Relaxed structures: WMoS2Se2

In WMoS2Se2, one W atom in 4 was replaced by Sc, Ga or Sb. All runs used one cell of 24 atoms, in which the atoms and the lattice relaxed.

Sc substituting for W in WMoS2Se2 (P-6m2), 1 in 4, relaxed in PBE+D3(BJ):
{"group": "P-6m2", "cell": {"a": 6.539, "c": 12.255}, "sites": [["Mo", "1c", "1/3", "2/3", 0], ["Mo", "3j", 0.3332, 0.1666, 0], ["S", "2h", "1/3", "2/3", 0.3765], ["S", "6n", 0.3457, 0.1729, 0.3732], ["Sc", "1b", 0, 0, 0.5], ["Se", "2g", 0, 0, 0.1368], ["Se", "6n", 0.5001, 0.0002, 0.1367], ["W", "3k", 0.5027, 0.0053, 0.5]]}
